Relaxed structures: WFe2Ni

Hydrostatic pressure was applied to WFe2Ni. The atoms and the lattice relaxed at each pressure.

WFe2Ni (P4/mmm), spin-polarized, relaxed in optB88-vdW (SIESTA):
{"group": "P4/mmm", "cell": {"a": 3.652, "c": 3.568}, "sites": [["Fe", "2e", 0, 0.5, 0.5], ["Ni", "1c", 0.5, 0.5, 0], ["W", "1a", 0, 0, 0]]}

WFe2Ni (P4/mmm), at 2.5 GPa, spin-polarized, relaxed in r2SCAN (our DFT code):
{"group": "P4/mmm", "cell": {"a": 3.591, "c": 3.64}, "sites": [["Fe", "2e", 0, 0.5, 0.5], ["Ni", "1c", 0.5, 0.5, 0], ["W", "1a", 0, 0, 0]]}

WFe2Ni (P4/mmm), at 2.5 GPa, spin-polarized, relaxed in PBEsol (our DFT code):
{"group": "P4/mmm", "cell": {"a": 3.6, "c": 3.498}, "sites": [["Fe", "2e", 0, 0.5, 0.5], ["Ni", "1c", 0.5, 0.5, 0], ["W", "1a", 0, 0, 0]]}

WFe2Ni (P4/mmm), at 5 GPa, spin-polarized, relaxed in r2SCAN (our DFT code):
{"group": "P4/mmm", "cell": {"a": 3.582, "c": 3.622}, "sites": [["Fe", "2e", 0, 0.5, 0.5], ["Ni", "1c", 0.5, 0.5, 0], ["W", "1a", 0, 0, 0]]}

WFe2Ni (P4/mmm), at 5 GPa, spin-polarized, relaxed in PBEsol (our DFT code):
{"group": "P4/mmm", "cell": {"a": 3.605, "c": 3.43}, "sites": [["Fe", "2e", 0, 0.5, 0.5], ["Ni", "1c", 0.5, 0.5, 0], ["W", "1a", 0, 0, 0]]}

WFe2Ni (P4/mmm), at 7.5 GPa, spin-polarized, relaxed in r2SCAN (our DFT code):
{"group": "P4/mmm", "cell": {"a": 3.573, "c": 3.605}, "sites": [["Fe", "2e", 0, 0.5, 0.5], ["Ni", "1c", 0.5, 0.5, 0], ["W", "1a", 0, 0, 0]]}

WFe2Ni (P4/mmm), at 7.5 GPa, spin-polarized, relaxed in PBEsol (our DFT code):
{"group": "P4/mmm", "cell": {"a": 3.595, "c": 3.422}, "sites": [["Fe", "2e", 0, 0.5, 0.5], ["Ni", "1c", 0.5, 0.5, 0], ["W", "1a", 0, 0, 0]]}

WFe2Ni (P4/mmm), at 7.5 GPa, spin-polarized, relaxed in optB88-vdW (SIESTA):
{"group": "P4/mmm", "cell": {"a": 3.617, "c": 3.521}, "sites": [["Fe", "2e", 0, 0.5, 0.5], ["Ni", "1c", 0.5, 0.5, 0], ["W", "1a", 0, 0, 0]]}
